RbYIn2I6 (R3)

This crystal was built from RbYIn2Cl6 (R3) by replacing Cl by I.

Method
PBEsol: plane-wave DFT (our DFT code), gave the structure
HSE06: hybrid DFT (VASP), at the PBEsol geometry
SevenNet-0: machine-learned potential, relaxed for itself
r2SCAN: meta-GGA DFT (our DFT code), relaxed for itself

Computing times, on virtual CPUs of a shared AMD EPYC server
Method | k-points | One run
PBEsol (our DFT code) | 4×4×4 | 49 s on 1 CPU
TM (VASP) | 4×4×4 | not given
r2SCAN (our DFT code) | 4×4×4 | 56 s on 1 CPU
HSE06 (VASP) | 2×2×2 | not given
HISS (our DFT code) | 2×2×2 | 77 s on 1 CPU
SevenNet-0 | n/a | under 1 s on 1 CPU
One run is the wall time to compute the 10-atom cell from scratch, at fixed geometry with those k-points, plus any analysis of its bands, orbitals and charges, which differs between methods.

Spin-orbit coupling is left out of the properties listed below, though the crystal holds I. The formation energy's elemental references include the I2 molecule.

Structure
The crystal is trigonal, R3 (No. 146, hexagonal axes), with a = 8.464 Å, c = 21.983 Å. Its sites are I 9b (0.0269, 0.3846, 0.2265), 9b (0.0394, 0.6365, 0.0655); Rb 3a (0, 0, 0.9997); Y 3a (0, 0, 0.4848); In 3a (0, 0, 0.2900), 3a (0, 0, 0.8070). Rb has 6 I at 3.56 to 3.69 Å; Y has 6 I at 2.99 to 3.03 Å; In has 6 I at 3.34 to 3.44 Å.

Properties
Property | Method and value
Band gap (eV) | PBEsol gives 2.11, HSE06 gives 2.83, r2SCAN gives 2.71
Formation energy (eV/atom) | PBEsol gives −1.195, SevenNet-0 gives −1.206, r2SCAN gives −1.341
Volume per atom (Å³) | PBEsol gives 45.46, SevenNet-0 gives 50.96, r2SCAN gives 48.28
Mean static permittivity | r2SCAN gives 11.6
Bulk modulus (GPa) | PBEsol gives 11, SevenNet-0 gives 10, r2SCAN gives 11
Harmonic-mean hole mass (m_e) | PBEsol gives 0.66, r2SCAN gives 0.81

In PBEsol the gap is indirect; the valence edge is mainly I p and In s; the conduction edge is mainly Y d.

Stability
At 0 K, PBEsol finds a vibration that is very soft or unstable, though r2SCAN finds no imaginary vibration at the zone centre.